Relaxed structures: La2Pd4GaAl3

In La2Pd4GaAl3, one La atom in 6 was replaced by K, Zr or Hf. All runs used one cell of 30 atoms, in which the atoms and the lattice relaxed.

La2Pd4GaAl3 (C222), relaxed in r2SCAN:
{"group": "C222", "cell": {"a": 6.083, "b": 6.475, "c": 9.997}, "sites": [["Al", "2d", 0, 0, 0.5], ["Al", "4k", 0.25, 0.25, 0.8807], ["Ga", "2c", 0, 0.5, 0.5], ["La", "4k", 0.25, 0.25, 0.2504], ["Pd", "2a", 0, 0, 0], ["Pd", "2b", 0, 0.5, 0], ["Pd", "4k", 0.25, 0.25, 0.6293]]}

La2Pd4GaAl3 (C222), relaxed in PBEsol:
{"group": "C222", "cell": {"a": 6.022, "b": 6.428, "c": 9.924}, "sites": [["Al", "2d", 0, 0, 0.5], ["Al", "4k", 0.25, 0.25, 0.879], ["Ga", "2c", 0, 0.5, 0.5], ["La", "4k", 0.25, 0.25, 0.25], ["Pd", "2a", 0, 0, 0], ["Pd", "2b", 0, 0.5, 0], ["Pd", "4k", 0.25, 0.25, 0.6287]]}

K substituting for La in La2Pd4GaAl3 (C222), 1 in 6, relaxed in r2SCAN:
30
Lattice="4.4676 4.4628 0 -8.8915 4.419 0 0 0 9.9764" pbc="T T T"
Al -6.665 4.427 1.168
Al -2.212 4.44 1.168
Al 2.241 4.456 1.206
La -4.466 2.229 2.463
K 0.007 2.224 2.51
La -4.411 6.639 2.463
Pd -6.644 4.416 3.681
Pd -2.233 4.451 3.681
Pd 2.241 4.456 3.755
Ga -2.285 2.243 5.012
Al -4.438 4.434 4.98
Al -0.014 4.514 5.003
Ga -6.592 6.624 5.012
Ga -2.205 6.665 4.978
Al -4.395 8.816 5.003
Pd 0.007 2.224 6.199
Pd -4.487 2.242 6.327
Pd -4.39 6.625 6.327
La -6.663 4.427 7.499
La -2.214 4.44 7.499
La 2.241 4.456 7.473
Al 0.007 2.224 8.72
Al 0.047 6.647 8.821
Al -4.457 6.683 8.821
Pd -0.008 0.025 9.971
Pd -2.193 2.207 9.968
Pd 2.208 2.241 9.968
Pd -4.438 4.434 9.965
Pd 0.023 4.423 9.971
Pd -2.205 6.665 9.961

K substituting for La in La2Pd4GaAl3 (C222), 1 in 6, relaxed in PBEsol:
30
Lattice="4.3309 4.3242 0 -8.8748 4.5375 0 0 0 9.965" pbc="T T T"
Al -2.277 4.436 1.189
Al 2.13 4.36 1.232
Al -6.669 4.497 1.189
K -0.036 2.198 2.498
La -4.451 2.281 2.467
La -4.495 6.652 2.467
Pd -2.293 4.44 3.681
Pd -6.653 4.492 3.681
Pd 2.13 4.36 3.755
Ga -2.273 2.256 5.008
Al -0.097 4.427 4.995
Al -4.473 4.466 4.977
Ga -2.307 6.629 4.972
Ga -6.673 6.676 5.008
Al -4.518 8.83 4.995
Pd -0.036 2.198 6.239
Pd -4.468 2.288 6.294
Pd -4.478 6.645 6.294
La -2.276 4.432 7.484
La 2.13 4.36 7.465
La -6.67 4.501 7.484
Al -0.036 2.198 8.729
Al -0.089 6.576 8.77
Al -4.526 6.681 8.77
Pd -4.473 4.466 9.948
Pd -2.307 6.629 9.944
Pd -0.006 0.008 9.96
Pd -2.228 2.226 9.957
Pd 2.157 2.169 9.957
Pd -0.065 4.388 9.96

Zr substituting for La in La2Pd4GaAl3 (C222), 1 in 6, relaxed in r2SCAN:
30
Lattice="4.2914 4.2907 0 -8.8374 4.545 0 0 0 10.051" pbc="T T T"
Pd -4.461 4.46 0.019
Pd -2.315 6.606 0.015
Pd -0.028 0.024 0.055
Pd -2.206 2.203 0.055
Pd 2.121 2.173 0.055
Pd -0.057 4.352 0.055
Al -2.229 4.375 1.236
Al -6.693 4.546 1.236
Al 2.103 4.333 1.302
La -0.106 6.54 2.528
La -4.525 6.672 2.528
Zr -0.042 2.188 2.55
Pd 2.103 4.333 3.691
Pd -2.251 4.394 3.696
Pd -6.671 4.527 3.696
Al -0.018 0.125 4.949
Al -0.067 4.25 4.949
Ga -2.124 2.212 4.957
Ga 2.039 2.163 4.957
Al -4.461 4.46 4.996
Ga -2.315 6.606 4.991
Pd -0.08 6.512 6.265
Pd -4.551 6.699 6.265
Pd -0.042 2.188 6.417
La 2.103 4.333 7.544
La -2.274 4.423 7.52
La -6.648 4.498 7.52
Al -0.103 6.54 8.835
Al -4.528 6.671 8.835
Al -0.042 2.188 8.891

Zr substituting for La in La2Pd4GaAl3 (C222), 1 in 6, relaxed in PBEsol:
30
Lattice="4.2452 4.2463 0 -8.7723 4.528 0 0 0 9.9831" pbc="T T T"
Pd -4.433 4.434 0.017
Pd -2.311 6.557 0.014
Pd -0.043 0.045 0.053
Pd -2.171 2.175 0.054
Pd 2.077 2.165 0.054
Pd -0.051 4.295 0.053
Al -2.216 4.341 1.225
Al -6.651 4.528 1.225
Al 2.076 4.293 1.331
La -0.122 6.491 2.494
La -4.499 6.623 2.494
Zr -0.047 2.17 2.551
Pd 2.076 4.293 3.704
Pd -2.255 4.378 3.662
Pd -6.611 4.49 3.662
Al 0.003 0.083 4.92
Ga 2.052 2.121 4.924
Ga -2.146 2.219 4.924
Al -0.097 4.257 4.92
Al -4.433 4.434 4.969
Ga -2.311 6.557 4.966
Pd -0.101 6.469 6.245
Pd -4.52 6.646 6.245
Pd -0.047 2.17 6.319
La 2.076 4.293 7.48
La -2.271 4.398 7.486
La -6.595 4.47 7.486
Al -0.047 2.17 8.767
Al -0.104 6.475 8.776
Al -4.517 6.639 8.776

Hf substituting for La in La2Pd4GaAl3 (C222), 1 in 6, relaxed in r2SCAN:
30
Lattice="4.2834 4.2805 0 -8.8201 4.5336 0 0 0 10.0738" pbc="T T T"
Pd -4.452 4.449 0.008
Pd -2.311 6.589 0.004
Pd -0.015 0.016 0.073
Pd -2.209 2.21 0.072
Pd 2.125 2.154 0.072
Pd -0.07 4.349 0.073
Al 2.1 4.323 1.287
Al -2.242 4.381 1.251
Al -6.662 4.517 1.251
Hf -0.042 2.182 2.484
La -0.101 6.519 2.545
La -4.52 6.66 2.545
Pd 2.1 4.323 3.672
Pd -2.232 4.367 3.71
Pd -6.672 4.531 3.71
Al -0.033 0.16 4.958
Ga -2.093 2.191 4.974
Ga 2.008 2.174 4.974
Al -0.051 4.205 4.958
Al -4.452 4.449 5.004
Ga -2.311 6.589 4.997
Pd -0.073 6.486 6.263
Pd -4.548 6.693 6.263
Pd -0.042 2.182 6.486
La -2.266 4.409 7.525
La -6.638 4.49 7.525
La 2.1 4.323 7.569
Al -0.104 6.526 8.843
Al -4.517 6.653 8.843
Al -0.042 2.182 8.946

Hf substituting for La in La2Pd4GaAl3 (C222), 1 in 6, relaxed in PBEsol:
30
Lattice="4.2456 4.2429 0 -8.7419 4.4937 0 0 0 10.0207" pbc="T T T"
Pd -4.413 4.41 0.005
Pd -2.29 6.532 0.001
Pd -0.012 0.021 0.069
Pd 2.102 2.133 0.068
Pd -2.185 2.194 0.068
Pd -0.072 4.306 0.069
Al 2.081 4.285 1.286
Al -2.229 4.35 1.257
Al -6.596 4.47 1.257
Hf -0.042 2.163 2.466
La -0.097 6.461 2.525
La -4.482 6.602 2.525
Pd -2.216 4.333 3.694
Pd 2.081 4.285 3.659
Pd -6.61 4.487 3.694
Al -0.03 0.128 4.941
Al -0.054 4.198 4.941
Ga -2.1 2.175 4.956
Ga 2.016 2.152 4.956
Al -4.413 4.41 4.983
Ga -2.29 6.532 4.976
Pd -0.078 6.433 6.245
Pd -4.502 6.63 6.245
Pd -0.042 2.163 6.423
La 2.081 4.285 7.531
La -6.577 4.449 7.492
La -2.248 4.371 7.492
Al -0.101 6.466 8.782
Al -4.479 6.597 8.782
Al -0.042 2.163 8.861
